Relaxed structures: Hf5SiN8

One point defect at a time was put into Hf5SiN8: Si-on-N antisite (next to 4 Hf); Hf vacancy (4-fold site). The perfect cell has 28 atoms. Its lattice was held, and the atoms relaxed.

Hf5SiN8 (F-43m), relaxed in PBE (Quantum ESPRESSO):
{"group": "F-43m", "cell": {"a": 8.908}, "sites": [["Hf", "4c", 0.25, 0.25, 0.25], ["Hf", "16e", 0.1245, 0.1245, 0.8755], ["N", "16e", 0.1159, 0.1159, 0.1159], ["N", "16e", 0.1208, 0.1208, 0.6208], ["Si", "4b", 0, 0, 0.5]]}

A neutral Si-on-N antisite (next to 4 Hf) in Hf5SiN8 (F-43m), 28-atom cell, spin-polarized, relaxed in PBE (Quantum ESPRESSO):
28
Lattice="-3.1496 3.1496 -4.4542 -3.1496 3.1496 4.4542 6.2991 6.2991 0" pbc="T T T"
N 3.139 8.056 -3.467
N -0.095 4.816 -3.385
Hf -1.57 3.221 -3.325
Si 1.899 6.108 -1.478
Hf 0.027 1.624 -1.067
N -1.706 3.104 -1.053
Hf -0.147 7.903 -1.091
N 1.605 3.116 -0.981
Hf -0.252 4.698 -0.954
N 4.899 6.296 -0.977
N -1.55 6.313 -0.923
N 1.542 9.411 -0.903
Si 3.119 3.174 0.039
Si 3.156 9.407 -0.034
N 0.009 7.713 0.993
N -0.091 1.456 1.094
N -3.341 4.568 1.138
N 3.097 4.645 1.095
N -0.115 4.878 1.105
Hf 4.722 6.212 1.054
N 2.965 7.988 1.11
Hf 1.5 6.256 1.238
Hf -1.608 6.486 1.269
Hf 0.97 9.489 1.57
Hf -0.014 3.165 2.248
Hf 3.227 7.931 3.326
N -1.664 3.17 3.418
N 1.472 6.274 3.395

A neutral Hf vacancy (4-fold site) in Hf5SiN8 (F-43m), 28-atom cell, spin-polarized, relaxed in PBE (Quantum ESPRESSO):
{"group": "P-4m2", "cell": {"a": 6.299, "c": 8.908}, "sites": [["Hf", "1b", 0.5, 0.5, 0], ["Hf", "4j", 0, 0.2505, 0.1281], ["Hf", "4k", 0.2457, 0.5, 0.3751], ["N", "4j", 0, 0.2592, 0.8683], ["N", "4j", 0, 0.2846, 0.3586], ["N", "4k", 0.2323, 0.5, 0.1309], ["N", "4k", 0.2421, 0.5, 0.6308], ["Si", "2g", 0, 0.5, 0.7469]]}
